Relaxed structures: Pt3Al

The amount of Ni in Pt3Al was varied, by putting it in place of one Al atom in cells of 32 and 16 atoms. In each cell the atoms and the lattice relaxed.

Pt3Al (I4/mcm), relaxed in LDA (our DFT code):
{"group": "I4/mcm", "cell": {"a": 5.418, "c": 7.785}, "sites": [["Al", "4b", 0, 0.5, 0.25], ["Pt", "4a", 0, 0, 0.25], ["Pt", "8h", 0.2148, 0.2852, 0.5]]}

Pt3Al (I4/mcm), relaxed in OFR2 (VASP):
{"group": "I4/mcm", "cell": {"a": 5.456, "c": 7.856}, "sites": [["Al", "4b", 0, 0.5, 0.25], ["Pt", "4a", 0, 0, 0.25], ["Pt", "8h", 0.2114, 0.2886, 0.5]]}

Pt3Al (I4/mcm), relaxed in HISS (our DFT code):
{"group": "I4/mcm", "cell": {"a": 5.454, "c": 7.788}, "sites": [["Al", "4b", 0, 0.5, 0.25], ["Pt", "4a", 0, 0, 0.25], ["Pt", "8h", 0.2169, 0.2831, 0.5]]}

Ni substituting for Al in Pt3Al (I4/mcm), 12.5% Ni, relaxed in r2SCAN (our DFT code) (doubtful: the cells may be in different spin or electronic states, so their differences needn't come from the stated change):
{"group": "I-4m2", "cell": {"a": 7.773, "c": 15.522}, "sites": [["Al", "2a", 0, 0, 0], ["Al", "2c", 0, 0.5, 0.25], ["Al", "2d", 0, 0.5, 0.75], ["Al", "4e", 0, 0, 0.2509], ["Al", "4f", 0, 0.5, 0.5], ["Ni", "2b", 0, 0, 0.5], ["Pt", "8g", 0.2493, 0.2493, 0.5], ["Pt", "8h", 0.25, 0.25, 0.25], ["Pt", "8i", 0, 0.2488, 0.8752], ["Pt", "8i", 0, 0.249, 0.3751], ["Pt", "8i", 0, 0.2508, 0.625], ["Pt", "8i", 0, 0.2508, 0.1248]]}

Ni substituting for Al in Pt3Al (I4/mcm), 12.5% Ni, relaxed in PBEsol (VASP):
{"group": "I-4m2", "cell": {"a": 7.738, "c": 15.454}, "sites": [["Al", "2a", 0, 0, 0], ["Al", "2c", 0, 0.5, 0.25], ["Al", "2d", 0, 0.5, 0.75], ["Al", "4e", 0, 0, 0.2505], ["Al", "4f", 0, 0.5, 0.5], ["Ni", "2b", 0, 0, 0.5], ["Pt", "8g", 0.2489, 0.2489, 0.5], ["Pt", "8h", 0.25, 0.25, 0.25], ["Pt", "8i", 0, 0.2494, 0.3752], ["Pt", "8i", 0, 0.2496, 0.6248], ["Pt", "8i", 0, 0.2499, 0.8753], ["Pt", "8i", 0, 0.2501, 0.1247]]}

Ni substituting for Al in Pt3Al (I4/mcm), 12.5% Ni, relaxed in OFR2 (VASP):
{"group": "I-4m2", "cell": {"a": 7.749, "c": 15.477}, "sites": [["Al", "2a", 0, 0, 0], ["Al", "2c", 0, 0.5, 0.25], ["Al", "2d", 0, 0.5, 0.75], ["Al", "4e", 0, 0, 0.2508], ["Al", "4f", 0, 0.5, 0.5], ["Ni", "2b", 0, 0, 0.5], ["Pt", "8g", 0.2491, 0.2491, 0.5], ["Pt", "8h", 0.25, 0.25, 0.25], ["Pt", "8i", 0, 0.2489, 0.3751], ["Pt", "8i", 0, 0.249, 0.8753], ["Pt", "8i", 0, 0.2505, 0.6249], ["Pt", "8i", 0, 0.2508, 0.1247]]}

Ni substituting for Al in Pt3Al (I4/mcm), 12.5% Ni, relaxed in HSE06 (our DFT code) (doubtful: the cells may be in different spin or electronic states, so their differences needn't come from the stated change):
{"group": "I-4m2", "cell": {"a": 7.757, "c": 15.46}, "sites": [["Al", "2a", 0, 0, 0], ["Al", "2c", 0, 0.5, 0.25], ["Al", "2d", 0, 0.5, 0.75], ["Al", "4e", 0, 0, 0.2513], ["Al", "4f", 0, 0.5, 0.5], ["Ni", "2b", 0, 0, 0.5], ["Pt", "8g", 0.2492, 0.2492, 0], ["Pt", "8h", 0.25, 0.25, 0.75], ["Pt", "8i", 0, 0.2492, 0.875], ["Pt", "8i", 0, 0.2494, 0.3754], ["Pt", "8i", 0, 0.2504, 0.1251], ["Pt", "8i", 0, 0.2505, 0.6246]]}

Ni substituting for Al in Pt3Al (I4/mcm), 12.5% Ni, relaxed in HISS (our DFT code) (doubtful: the cells may be in different spin or electronic states, so their differences needn't come from the stated change):
{"group": "I-4m2", "cell": {"a": 7.733, "c": 15.405}, "sites": [["Al", "2a", 0, 0, 0], ["Al", "2c", 0, 0.5, 0.25], ["Al", "2d", 0, 0.5, 0.75], ["Al", "4e", 0, 0, 0.2517], ["Al", "4f", 0, 0.5, 0.5], ["Ni", "2b", 0, 0, 0.5], ["Pt", "8g", 0.2487, 0.2487, 0], ["Pt", "8h", 0.25, 0.25, 0.25], ["Pt", "8i", 0, 0.2495, 0.8748], ["Pt", "8i", 0, 0.2498, 0.1252], ["Pt", "8i", 0, 0.2499, 0.3756], ["Pt", "8i", 0, 0.2501, 0.6245]]}

Ni substituting for Al in Pt3Al (I4/mcm), 25% Ni, spin-polarized, relaxed in r2SCAN (our DFT code):
{"group": "P4/mmm", "cell": {"a": 5.495, "c": 7.753}, "sites": [["Al", "1a", 0, 0, 0], ["Al", "1c", 0.5, 0.5, 0], ["Al", "1d", 0.5, 0.5, 0.5], ["Ni", "1b", 0, 0, 0.5], ["Pt", "2e", 0, 0.5, 0.5], ["Pt", "2f", 0, 0.5, 0], ["Pt", "8r", 0.2499, 0.2499, 0.2504]]}

Ni substituting for Al in Pt3Al (I4/mcm), 25% Ni, spin-polarized, relaxed in PBEsol (VASP):
{"group": "P4/mmm", "cell": {"a": 5.46, "c": 7.728}, "sites": [["Al", "1a", 0, 0, 0], ["Al", "1c", 0.5, 0.5, 0], ["Al", "1d", 0.5, 0.5, 0.5], ["Ni", "1b", 0, 0, 0.5], ["Pt", "2e", 0, 0.5, 0.5], ["Pt", "2f", 0, 0.5, 0], ["Pt", "8r", 0.2494, 0.2494, 0.2507]]}

Ni substituting for Al in Pt3Al (I4/mcm), 25% Ni, spin-polarized, relaxed in LDA (our DFT code):
{"group": "P4/mmm", "cell": {"a": 5.424, "c": 7.681}, "sites": [["Al", "1a", 0, 0, 0], ["Al", "1c", 0.5, 0.5, 0], ["Al", "1d", 0.5, 0.5, 0.5], ["Ni", "1b", 0, 0, 0.5], ["Pt", "2e", 0, 0.5, 0.5], ["Pt", "2f", 0, 0.5, 0], ["Pt", "8r", 0.2493, 0.2493, 0.2508]]}

Ni substituting for Al in Pt3Al (I4/mcm), 25% Ni, spin-polarized, relaxed in OFR2 (VASP):
{"group": "P4/mmm", "cell": {"a": 5.473, "c": 7.732}, "sites": [["Al", "1a", 0, 0, 0], ["Al", "1c", 0.5, 0.5, 0], ["Al", "1d", 0.5, 0.5, 0.5], ["Ni", "1b", 0, 0, 0.5], ["Pt", "2e", 0, 0.5, 0.5], ["Pt", "2f", 0, 0.5, 0], ["Pt", "8r", 0.2496, 0.2496, 0.2506]]}

Ni substituting for Al in Pt3Al (I4/mcm), 25% Ni, spin-polarized, relaxed in HSE06 (our DFT code):
{"group": "P4/mmm", "cell": {"a": 5.495, "c": 7.706}, "sites": [["Al", "1a", 0, 0, 0], ["Al", "1c", 0.5, 0.5, 0], ["Al", "1d", 0.5, 0.5, 0.5], ["Ni", "1b", 0, 0, 0.5], ["Pt", "2e", 0, 0.5, 0.5], ["Pt", "2f", 0, 0.5, 0], ["Pt", "8r", 0.2505, 0.2505, 0.2496]]}

Ni substituting for Al in Pt3Al (I4/mcm), 25% Ni, spin-polarized, relaxed in HISS (our DFT code):
{"group": "P4/mmm", "cell": {"a": 5.487, "c": 7.69}, "sites": [["Al", "1a", 0, 0, 0], ["Al", "1c", 0.5, 0.5, 0], ["Al", "1d", 0.5, 0.5, 0.5], ["Ni", "1b", 0, 0, 0.5], ["Pt", "2e", 0, 0.5, 0.5], ["Pt", "2f", 0, 0.5, 0], ["Pt", "8r", 0.2508, 0.2508, 0.2493]]}
